La2ScInN (P4/mmm)

This crystal was modelled from Sc3InN (Pm-3m) by replacing 66.7% of the Sc by Y in an ordered pattern, then replacing Y by La.

The geometry is from r2SCAN (VASP, 520 eV cutoff) under symmetry constraints. Values from PBEsol (VASP), the machine-learned potential PET-OMat-S and WC (Quantum ESPRESSO) follow a separate relaxation.

Computing times, on virtual CPUs of a shared Intel Xeon server
Method | k-points | One run
r2SCAN (VASP) | 7×7×8 | not given
PBEsol (VASP) | 7×7×8 | not given
WC (Quantum ESPRESSO) | 7×7×8 | 94 s on 6 CPUs
PET-OMat-S | n/a | under 1 s on 1 CPU
One run is the wall time to compute the 5-atom cell from scratch, at fixed geometry with those k-points, plus any analysis of its bands, orbitals and charges, which differs between methods.

The density of states is a broadened average over interpolated bands, and can be 20% or more from the value at the Fermi level itself.

The crystal is tetragonal (P4/mmm). Its primitive cell in POSCAR format:
La2ScInN
1.0
5.1902 0 0
0 5.1902 0
0 0 4.5028
N La Sc In
1 2 1 1
Direct
0.5 0.5 0.5
0 0.5 0.5
0.5 0 0.5
0.5 0.5 0
0 0 0

Property | r2SCAN | PBEsol | PET-OMat-S | WC
Formation energy (eV/atom) | −1.054 | −0.956 | −0.911 | n/a
Volume per atom (Å³) | 24.26 | 23.30 | 24.26 | 23.42
Bulk modulus (GPa) | 77 | 81 | 73 | n/a
Density of states at E_F (states/eV per atom) | 0.75 | 0.70 | n/a | 0.74
Shear modulus (GPa) | 44 | 46 | 40 | n/a
Debye temperature from elasticity (K) | 306 | 310 | 293 | n/a
Highest phonon at Γ (cm⁻¹) | n/a | 351 | 328 | n/a

It has no band gap in r2SCAN, and the states at the Fermi level are mainly Sc d and La d.

At 0 K, PBEsol finds no imaginary vibration at the zone centre, though PET-OMat-S finds a vibration that is very soft or unstable.